Crystal record: Mg3SbAs (P2/m)

This crystal was derived from Mg3Bi2 (P-3m1) by replacing Bi by Sb, then making a 1 + 1 superlattice of Sb and As (11-20) planes.

Structure relaxed by PBEsol in the program VASP. Also run on that structure: the hybrid HSE06@PBE (GPAW) and TASK (GPAW). Relaxed separately: the machine-learned potential PET-MAD-S 1.6.

Computing times, on virtual CPUs of a shared server
Method | k-points | One run
PBEsol (VASP) | 6×4×4 | not given
TASK (GPAW) | 6×4×4 | 2.3 min on 8 CPUs
HSE06@PBE (GPAW) | 3×2×2 | 2.5 min on 2 CPUs
PET-MAD-S 1.6 | n/a | under 1 s on 1 CPU
One run is the wall time to compute the 10-atom cell from scratch, at fixed geometry with those k-points, plus any analysis of its bands, orbitals and charges, which differs between methods.

A machine-learned potential finds that this structure, once disturbed, distorts and gains at least 8 meV per atom. In PBEsol, the conduction edge lies off the points of symmetry and was only roughly located, which at times puts the electron mass 10% or more off.

The crystal is monoclinic, P2/m (No. 10), with a = 6.939 Å, b = 4.428 Å, c = 7.647 Å, β = 90.8°. Its sites are Mg 2m (0.630, 0, 0.344), 2n (0.352, 1/2, 0.182), 1a (0, 0, 0), 1f (0, 1/2, 1/2); As 2m (0.233, 0, 0.335); Sb 2n (0.776, 1/2, 0.168).

Band gap (eV): PBEsol gives 0.35, HSE06@PBE gives 0.88, TASK gives 1.80
Formation energy (eV/atom): PBEsol gives −0.470, PET-MAD-S 1.6 gives −0.608
Volume per atom (Å³): PBEsol gives 23.49, PET-MAD-S 1.6 gives 23.67
Bulk modulus (GPa): PET-MAD-S 1.6 gives 49
Harmonic-mean electron mass (m_e): PBEsol gives 0.235
Harmonic-mean hole mass (m_e): PBEsol gives 0.15

In PBEsol the gap is indirect; the valence edge is mainly As p and Sb p; the conduction edge is mainly Mg s. Local-orbital optB88-vdW in the program CP2K has no result, as it failed a test of convergence.

At 0 K, PET-MAD-S 1.6 finds a vibration that is very soft or unstable.